Orthorhombic CsAg2IBrCl from first principles

CsAg2IBrCl was derived from CsCu2Br3 (Cmcm) by replacing Cu by Ag, then replacing 66.7% of the Br by Cl in an ordered pattern, then making a 2 + 2 superlattice of Cl and I (010) planes (on the ordered crystal's own axes).

Structure relaxed by r2SCAN in the program VASP. Also run on that structure: the hybrid HSE06 (Quantum ESPRESSO). Relaxed separately: PBEsol (VASP) and the machine-learned potential SevenNet-l3i5.

Computing times, on virtual CPUs of a shared Intel Xeon server
Method | k-points | One run
r2SCAN (VASP) | 4×2×2 | not given
PBEsol (VASP) | 4×2×2 | not given
HSE06 (Quantum ESPRESSO) | 2×1×1 | 7.6 min on 16 CPUs
SevenNet-l3i5 | n/a | under 1 s on 1 CPU
One run is the wall time to compute the 24-atom cell from scratch, at fixed geometry with those k-points, plus any analysis of its bands, orbitals and charges, which differs between methods.

Spin-orbit coupling is left out of the properties listed below, though the crystal holds I. The formation energy's elemental references include the Br2 molecule and the I2 molecule.

Orthorhombic, Pmmn (No. 59, origin choice 1), with a = 5.804 Å, b = 10.948 Å, c = 13.563 Å
Ag 8g (0.253, 0.3213, 0.2730)
Br 2b (0, 1/2, 0.1626), 2a (0, 0, 0.6211)
I 4e (0, 0.3070, 0.8691)
Cl 4e (0, 0.2198, 0.4023)
Cs 2a (0, 0, 0.0131), 2b (1/2, 0, 0.4408)

At 0 K, SevenNet-l3i5 finds no imaginary vibration in a supercell of 48 atoms.

Property | r2SCAN | HSE06 | PBEsol | SevenNet-l3i5
Band gap (eV) | 2.66 | 3.34 | 2.12 | n/a
Formation energy (eV/atom) | −1.056 | n/a | −0.903 | −0.919
Volume per atom (Å³) | 35.91 | n/a | 34.03 | 38.76
Bulk modulus (GPa) | n/a | n/a | n/a | 7
Harmonic-mean electron mass (m_e) | 0.379 | n/a | 0.327 | n/a
Harmonic-mean hole mass (m_e) | 1.07 | n/a | 0.89 | n/a

In r2SCAN the gap is direct in this ordered cell; the valence edge is mainly I p and Ag d.